Relaxed structures: ZrTiC2

In ZrTiC2, one Zr atom in 7 was replaced by Na, Y or Hf. All runs used one cell of 28 atoms, in which the atoms and the lattice relaxed.

Na substituting for Zr in ZrTiC2 (R-3m), 1 in 7, relaxed in PBE (VASP):
{"group": "R-3", "cell": {"a": 8.486, "c": 15.737}, "sites": [["C", "6c", 0, 0, 0.2434], ["C", "18f", 0.0444, 0.8083, 0.4211], ["C", "18f", 0.0509, 0.8015, 0.9077], ["Na", "3a", 0, 0, 0], ["Ti", "3b", 0, 0, 0.5], ["Ti", "18f", 0.0472, 0.8114, 0.1658], ["Zr", "18f", 0.0494, 0.8084, 0.6663]]}

Y substituting for Zr in ZrTiC2 (R-3m), 1 in 7, relaxed in PBE (VASP):
{"group": "R-3", "cell": {"a": 8.537, "c": 15.722}, "sites": [["C", "6c", 0, 0, 0.2446], ["C", "18f", 0.047, 0.2372, 0.4217], ["C", "18f", 0.0491, 0.2453, 0.9093], ["Ti", "3b", 0, 0, 0.5], ["Ti", "18f", 0.0484, 0.239, 0.167], ["Y", "3a", 0, 0, 0], ["Zr", "18f", 0.0469, 0.2371, 0.6666]]}

Hf substituting for Zr in ZrTiC2 (R-3m), 1 in 7, relaxed in PBE (VASP):
{"group": "R-3", "cell": {"a": 8.488, "c": 15.624}, "sites": [["C", "6c", 0, 0, 0.2447], ["C", "18f", 0.0473, 0.2366, 0.9118], ["C", "18f", 0.0477, 0.2382, 0.422], ["Hf", "3a", 0, 0, 0], ["Ti", "3b", 0, 0, 0.5], ["Ti", "18f", 0.0473, 0.2378, 0.1666], ["Zr", "18f", 0.0478, 0.2384, 0.6667]]}

Hf substituting for Zr in ZrTiC2 (R-3m), 1 in 7, relaxed in r2SCAN (VASP):
{"group": "R-3", "cell": {"a": 8.484, "c": 15.625}, "sites": [["C", "6c", 0, 0, 0.2448], ["C", "18f", 0.0473, 0.811, 0.912], ["C", "18f", 0.0477, 0.8094, 0.4219], ["Hf", "3a", 0, 0, 0], ["Ti", "3b", 0, 0, 0.5], ["Ti", "18f", 0.0473, 0.8096, 0.1666], ["Zr", "18f", 0.0479, 0.8094, "2/3"]]}
